Relaxed structures: OsSe2

Biaxial strain was applied to OsSe2 in the (001) plane. Positive strain is tensile. The atoms and the rest of the lattice relaxed, so that the only stress is the imposed one.

OsSe2 (Pa-3), -1.2% biaxial strain in the (001) plane, relaxed in PBEsol (VASP):
{"group": "Pbca", "cell": {"a": 5.872, "b": 5.872, "c": 5.974}, "sites": [["Os", "4a", 0, 0, 0], ["Se", "8c", 0.1215, 0.6217, 0.8764]]}

OsSe2 (Pa-3), -2.4% biaxial strain in the (001) plane, relaxed in PBEsol (VASP):
{"group": "Pbca", "cell": {"a": 5.801, "b": 5.801, "c": 6.008}, "sites": [["Os", "4a", 0, 0, 0], ["Se", "8c", 0.1205, 0.6209, 0.875]]}

OsSe2 (Pa-3), -3.6% biaxial strain in the (001) plane, relaxed in PBEsol (VASP):
{"group": "Pbca", "cell": {"a": 5.729, "b": 5.729, "c": 6.046}, "sites": [["Os", "4a", 0, 0, 0], ["Se", "8c", 0.1193, 0.62, 0.8734]]}

OsSe2 (Pa-3), -3.6% biaxial strain in the (001) plane, other dimensions held, relaxed in PBEsol (VASP):
{"group": "Pbca", "cell": {"a": 5.729, "b": 5.729, "c": 5.943}, "sites": [["Os", "4a", 0, 0, 0], ["Se", "8c", 0.12, 0.6204, 0.8748]]}
